Relaxed structures: GaB3N3P

Films of GaB3N3P with (11-20) faces were cut to different thicknesses. Each has the bulk's composition, and bare surfaces. Indices refer to the conventional cell of the ordered crystal (P3m1). The in-plane lattice was held at the bulk's, and all atoms relaxed.

GaB3N3P (P3m1), relaxed in HSE06:
{"group": "P3m1", "cell": {"a": 2.882, "c": 9.608}, "sites": [["B", "1a", 0, 0, 0.0236], ["B", "1c", "2/3", "1/3", 0.2372], ["B", "1c", "2/3", "1/3", 0.7364], ["Ga", "1a", 0, 0, 0.4925], ["N", "1a", 0, 0, 0.2899], ["N", "1c", "2/3", "1/3", 0.0758], ["N", "1c", "2/3", "1/3", 0.5753], ["P", "1a", 0, 0, 0.8191]]}

GaB3N3P (P3m1), relaxed in PBEsol:
{"group": "P3m1", "cell": {"a": 2.88, "c": 9.629}, "sites": [["B", "1a", 0, 0, 0.0235], ["B", "1c", "2/3", "1/3", 0.2374], ["B", "1c", "2/3", "1/3", 0.7363], ["Ga", "1a", 0, 0, 0.4919], ["N", "1a", 0, 0, 0.2896], ["N", "1c", "2/3", "1/3", 0.0757], ["N", "1c", "2/3", "1/3", 0.5758], ["P", "1a", 0, 0, 0.8198]]}

GaB3N3P (P3m1), relaxed in r2SCAN+rVV10:
{"group": "P3m1", "cell": {"a": 2.887, "c": 9.621}, "sites": [["B", "1a", 0, 0, 0.0229], ["B", "1c", "2/3", "1/3", 0.2374], ["B", "1c", "2/3", "1/3", 0.7365], ["Ga", "1a", 0, 0, 0.4925], ["N", "1a", 0, 0, 0.2905], ["N", "1c", "2/3", "1/3", 0.076], ["N", "1c", "2/3", "1/3", 0.5751], ["P", "1a", 0, 0, 0.819]]}

The (11-20) surface of GaB3N3P (P3m1), 4.3 Å film, relaxed in HSE06:
24
Lattice="9.6081 0 0 0 4.9912 0 0 0 15.8803" pbc="T T F"
P 1.66 2.418 6.166
N 3.996 4.173 6.34
Ga 4.962 2.619 6.479
B 2.607 4.021 6.537
N 6.797 2.574 6.68
N 8.82 4.043 6.743
B 9.494 2.73 6.843
B 7.409 3.903 6.902
P 1.743 0.037 7.94
N 4.046 1.731 7.94
B 7.3 1.73 7.94
N 8.905 1.691 7.94
B 2.503 1.785 7.94
Ga 4.778 4.983 7.94
N 6.774 4.978 7.94
B 9.376 4.97 7.94
B 9.494 2.73 9.037
B 7.409 3.903 8.978
N 8.82 4.043 9.137
N 6.797 2.574 9.2
B 2.607 4.021 9.343
Ga 4.962 2.619 9.401
N 3.996 4.173 9.54
P 1.66 2.418 9.714

The (11-20) surface of GaB3N3P (P3m1), 4.3 Å film, relaxed in PBEsol:
24
Lattice="9.629 0 0 0 4.9888 0 0 0 15.8803" pbc="T T F"
P 1.663 2.416 6.177
N 4.003 4.178 6.337
Ga 4.975 2.617 6.476
B 2.611 4.026 6.534
N 6.815 2.569 6.679
N 8.842 4.039 6.741
B 9.518 2.724 6.848
B 7.425 3.901 6.901
P 1.741 0.036 7.94
N 6.791 0.001 7.94
N 4.045 1.731 7.94
B 7.31 1.713 7.94
N 8.922 1.677 7.94
B 2.51 1.789 7.94
Ga 4.797 4.979 7.94
B 9.396 4.978 7.94
B 9.518 2.724 9.032
B 7.425 3.901 8.98
N 8.842 4.039 9.139
N 6.815 2.569 9.201
B 2.611 4.026 9.347
Ga 4.975 2.617 9.404
N 4.003 4.178 9.543
P 1.663 2.416 9.703

The (11-20) surface of GaB3N3P (P3m1), 4.3 Å film, relaxed in r2SCAN:
24
Lattice="9.6292 0 0 0 5.0096 0 0 0 15.8803" pbc="T T F"
P 1.665 2.431 6.164
N 4.005 4.189 6.344
Ga 4.971 2.628 6.475
B 2.613 4.038 6.532
N 6.809 2.586 6.677
N 8.838 4.055 6.737
B 9.516 2.741 6.834
B 7.424 3.917 6.893
P 1.747 0.033 7.94
N 4.055 1.734 7.94
B 7.316 1.741 7.94
N 8.923 1.701 7.94
B 2.509 1.781 7.94
Ga 4.796 5.003 7.94
N 6.786 4.995 7.94
B 9.402 4.984 7.94
B 9.516 2.741 9.046
B 7.424 3.917 8.987
N 8.838 4.055 9.144
N 6.809 2.586 9.203
B 2.613 4.038 9.348
Ga 4.971 2.628 9.406
N 4.005 4.189 9.536
P 1.665 2.431 9.716

The (11-20) surface of GaB3N3P (P3m1), 4.3 Å film, relaxed in r2SCAN+rVV10:
24
Lattice="9.6209 0 0 0 5.0012 0 0 0 15.8803" pbc="T T F"
P 1.664 2.425 6.163
N 4.003 4.184 6.343
Ga 4.966 2.621 6.473
B 2.611 4.034 6.53
N 6.803 2.58 6.678
N 8.831 4.05 6.737
B 9.508 2.734 6.833
B 7.417 3.911 6.892
P 1.745 0.033 7.94
N 4.051 1.733 7.94
B 7.308 1.733 7.94
N 8.916 1.696 7.94
B 2.507 1.78 7.94
Ga 4.792 4.994 7.94
N 6.779 4.99 7.94
B 9.394 4.979 7.94
B 9.508 2.734 9.047
B 7.417 3.911 8.988
N 8.831 4.05 9.143
N 6.803 2.58 9.203
Ga 4.966 2.621 9.407
B 2.611 4.034 9.35
N 4.003 4.184 9.537
P 1.664 2.425 9.717

The (11-20) surface of GaB3N3P (P3m1), 5.8 Å film, relaxed in HSE06:
32
Lattice="9.6081 0 0 0 4.9912 0 0 0 17.3204" pbc="T T F"
P 1.74 2.478 6.055
N 3.983 4.254 6.204
Ga 4.893 2.693 6.438
B 2.617 4.078 6.44
N 6.712 2.607 6.728
B 9.542 2.605 6.756
B 7.379 3.869 6.94
N 8.85 3.86 6.935
B 7.372 1.352 6.97
N 8.84 1.363 6.986
N 6.677 0.111 7.187
B 9.509 0.113 7.181
Ga 4.826 0.115 7.707
P 1.753 0.107 7.796
B 2.52 1.834 7.816
N 4.066 1.837 7.922
N 4.066 4.332 9.399
P 1.753 2.602 9.524
B 2.52 4.33 9.504
Ga 4.826 2.61 9.613
N 6.677 2.607 10.134
B 9.509 2.609 10.14
N 8.84 3.858 10.334
B 7.379 1.374 10.38
N 8.85 1.365 10.385
B 7.372 3.848 10.351
N 6.712 0.112 10.593
B 9.542 0.109 10.565
Ga 4.893 0.197 10.883
B 2.617 1.582 10.881
N 3.983 1.759 11.117
P 1.74 4.973 11.266

The (11-20) surface of GaB3N3P (P3m1), 5.8 Å film, relaxed in PBEsol:
32
Lattice="9.629 0 0 0 4.9888 0 0 0 17.3204" pbc="T T F"
P 1.744 2.473 6.075
N 3.99 4.256 6.203
Ga 4.899 2.68 6.429
B 2.619 4.082 6.436
N 6.722 2.607 6.752
B 9.569 2.603 6.789
B 7.386 1.355 7.002
N 8.86 1.365 7.019
B 7.393 3.867 6.967
N 8.87 3.858 6.958
N 6.693 0.112 7.215
B 9.535 0.114 7.204
Ga 4.841 0.11 7.711
P 1.756 0.108 7.797
B 2.532 1.836 7.826
N 4.069 1.835 7.929
N 4.069 4.329 9.391
P 1.756 2.602 9.523
B 2.532 4.33 9.495
Ga 4.841 2.605 9.609
N 6.693 2.606 10.105
B 9.535 2.608 10.117
B 7.386 3.85 10.319
N 8.86 3.859 10.301
B 7.393 1.372 10.354
N 8.87 1.364 10.363
B 9.569 0.109 10.532
N 6.722 0.113 10.568
Ga 4.899 0.185 10.892
B 2.619 1.587 10.884
N 3.99 1.761 11.117
P 1.744 4.968 11.245

The (11-20) surface of GaB3N3P (P3m1), 5.8 Å film, relaxed in r2SCAN:
32
Lattice="9.6292 0 0 0 5.0096 0 0 0 17.3204" pbc="T T F"
P 1.74 2.492 6.06
N 3.993 4.266 6.214
Ga 4.905 2.698 6.44
B 2.623 4.092 6.439
N 6.725 2.621 6.758
B 9.561 2.617 6.768
N 8.869 3.877 6.949
B 7.387 1.362 6.992
N 8.86 1.371 7.004
B 7.393 3.886 6.96
N 6.694 0.115 7.202
B 9.53 0.116 7.192
Ga 4.842 0.114 7.71
P 1.755 0.104 7.793
B 2.527 1.83 7.817
N 4.074 1.836 7.924
N 4.074 4.341 9.396
P 1.755 2.609 9.527
B 2.527 4.335 9.503
Ga 4.842 2.619 9.61
N 6.694 2.62 10.119
B 9.53 2.62 10.129
B 7.387 3.867 10.328
N 8.86 3.876 10.317
B 7.393 1.382 10.36
N 8.869 1.372 10.372
N 6.725 0.116 10.562
B 9.561 0.112 10.553
Ga 4.905 0.193 10.88
B 2.623 1.587 10.882
N 3.993 1.761 11.107
P 1.74 4.997 11.261

The (11-20) surface of GaB3N3P (P3m1), 5.8 Å film, relaxed in r2SCAN+rVV10:
32
Lattice="9.6209 0 0 0 5.0012 0 0 0 17.3204" pbc="T T F"
P 1.737 2.487 6.061
N 3.992 4.262 6.215
Ga 4.9 2.692 6.44
B 2.621 4.087 6.438
N 6.717 2.616 6.77
B 9.554 2.612 6.779
B 7.38 1.36 7.009
N 8.853 1.369 7.021
B 7.386 3.879 6.976
N 8.861 3.869 6.964
N 6.688 0.114 7.221
B 9.522 0.115 7.206
Ga 4.837 0.112 7.717
P 1.755 0.103 7.797
B 2.526 1.829 7.818
N 4.07 1.834 7.924
N 4.07 4.335 9.396
P 1.755 2.604 9.523
B 2.526 4.33 9.503
Ga 4.837 2.613 9.603
N 6.688 2.615 10.1
B 9.522 2.616 10.114
B 7.386 1.378 10.344
B 7.38 3.861 10.311
N 8.853 3.87 10.299
N 8.861 1.369 10.357
B 9.554 0.111 10.541
N 6.717 0.115 10.551
Ga 4.9 0.191 10.881
B 2.621 1.587 10.882
N 3.992 1.762 11.105
P 1.737 4.987 11.26

The (11-20) surface of GaB3N3P (P3m1), 7.2 Å film, relaxed in HSE06:
40
Lattice="9.6081 0 0 0 4.9912 0 0 0 18.7606" pbc="T T F"
P 1.565 2.413 6.097
N 3.994 4.119 6.217
Ga 5 2.593 6.398
B 2.596 3.968 6.434
N 6.772 2.615 6.902
B 9.5 2.735 7.039
N 8.813 4.02 7.017
B 7.415 3.901 7.173
B 2.534 1.725 7.737
P 1.77 0.012 7.812
N 4.067 1.686 7.765
Ga 4.8 4.949 7.781
N 6.773 0.024 8.017
B 9.403 0.026 8.031
N 8.911 1.678 8.032
B 7.273 1.704 8.053
B 9.462 2.198 9.38
N 6.769 2.254 9.38
Ga 4.869 2.429 9.38
P 1.797 2.481 9.38
B 2.567 4.219 9.38
N 4.105 4.164 9.38
N 8.872 4.492 9.38
B 7.381 4.578 9.38
N 6.773 0.024 10.744
B 9.403 0.026 10.73
B 7.273 1.704 10.707
N 8.911 1.678 10.729
P 1.77 0.012 10.948
B 2.534 1.725 11.024
N 4.067 1.686 10.995
Ga 4.8 4.949 10.98
B 7.415 3.901 11.587
B 9.5 2.735 11.722
N 8.813 4.02 11.744
N 6.772 2.615 11.858
B 2.596 3.968 12.327
Ga 5 2.593 12.362
N 3.994 4.119 12.543
P 1.565 2.413 12.664

The (11-20) surface of GaB3N3P (P3m1), 7.2 Å film, relaxed in PBEsol:
40
Lattice="9.629 0 0 0 4.9888 0 0 0 18.7606" pbc="T T F"
P 1.582 2.408 6.111
N 3.993 4.126 6.221
Ga 5 2.576 6.362
B 2.596 3.981 6.432
N 6.778 2.619 6.894
B 9.521 2.706 7.029
N 8.836 4.007 6.997
B 7.427 3.914 7.136
P 1.768 0.017 7.819
B 2.543 1.736 7.751
N 4.075 1.696 7.777
Ga 4.824 4.951 7.768
N 6.795 0.034 8.028
B 9.422 0.005 8.037
B 7.303 1.709 8.037
N 8.927 1.666 8.038
Ga 4.872 2.449 9.38
N 6.83 2.424 9.38
B 9.436 2.449 9.38
P 1.798 2.503 9.38
B 2.592 4.224 9.38
N 4.122 4.186 9.38
B 7.323 4.283 9.38
N 8.933 4.283 9.38
N 6.795 0.034 10.733
B 9.422 0.005 10.723
B 7.303 1.709 10.723
N 8.927 1.666 10.723
P 1.768 0.017 10.942
B 2.543 1.736 11.009
N 4.075 1.696 10.984
Ga 4.824 4.951 10.993
B 7.427 3.914 11.624
B 9.521 2.706 11.731
N 8.836 4.007 11.764
N 6.778 2.619 11.866
B 2.596 3.981 12.328
Ga 5 2.576 12.399
N 3.993 4.126 12.54
P 1.582 2.408 12.649

The (11-20) surface of GaB3N3P (P3m1), 7.2 Å film, relaxed in r2SCAN:
40
Lattice="9.6292 0 0 0 5.0096 0 0 0 18.7606" pbc="T T F"
P 1.573 2.426 6.097
N 4.001 4.132 6.225
Ga 5.007 2.593 6.383
B 2.603 3.986 6.427
N 6.781 2.631 6.901
B 9.52 2.748 7.028
N 8.831 4.035 7.007
B 7.428 3.918 7.163
B 2.542 1.723 7.736
P 1.775 0.008 7.808
N 4.076 1.689 7.767
Ga 4.817 4.967 7.779
N 6.784 0.021 8.012
B 9.427 0.019 8.026
N 8.932 1.693 8.028
B 7.285 1.724 8.05
B 9.494 2.188 9.38
N 6.778 2.255 9.38
Ga 4.881 2.438 9.38
P 1.802 2.485 9.38
B 2.575 4.229 9.38
N 4.115 4.177 9.38
N 8.886 4.525 9.38
B 7.397 4.609 9.38
N 6.784 0.021 10.748
B 9.427 0.019 10.735
B 7.285 1.724 10.71
N 8.932 1.693 10.732
P 1.775 0.008 10.952
B 2.542 1.723 11.025
N 4.076 1.689 10.993
Ga 4.817 4.967 10.982
B 7.428 3.918 11.598
B 9.52 2.748 11.733
N 8.831 4.035 11.753
N 6.781 2.631 11.859
B 2.603 3.986 12.333
Ga 5.007 2.593 12.377
N 4.001 4.132 12.536
P 1.573 2.426 12.663

The (11-20) surface of GaB3N3P (P3m1), 7.2 Å film, relaxed in r2SCAN+rVV10:
40
Lattice="9.6209 0 0 0 5.0012 0 0 0 18.7606" pbc="T T F"
P 1.573 2.42 6.096
N 3.999 4.128 6.225
Ga 5 2.585 6.38
B 2.6 3.983 6.427
N 6.774 2.625 6.901
B 9.51 2.738 7.025
N 8.824 4.028 7.004
B 7.421 3.913 7.157
B 2.54 1.724 7.739
P 1.773 0.01 7.81
N 4.074 1.689 7.771
Ga 4.814 4.959 7.779
N 6.779 0.023 8.016
B 9.419 0.018 8.027
B 7.28 1.717 8.05
N 8.923 1.686 8.03
B 9.477 2.22 9.38
N 6.777 2.271 9.38
Ga 4.876 2.436 9.38
P 1.8 2.486 9.38
B 2.576 4.225 9.38
N 4.115 4.174 9.38
N 8.885 4.487 9.38
B 7.383 4.563 9.38
N 6.779 0.023 10.745
B 9.419 0.018 10.734
B 7.28 1.717 10.711
N 8.923 1.686 10.73
P 1.773 0.01 10.95
B 2.54 1.724 11.022
N 4.074 1.689 10.99
Ga 4.814 4.959 10.981
B 7.421 3.913 11.603
B 9.51 2.738 11.736
N 8.824 4.028 11.757
N 6.774 2.625 11.86
B 2.6 3.983 12.334
Ga 5 2.585 12.38
N 3.999 4.128 12.535
P 1.573 2.42 12.664
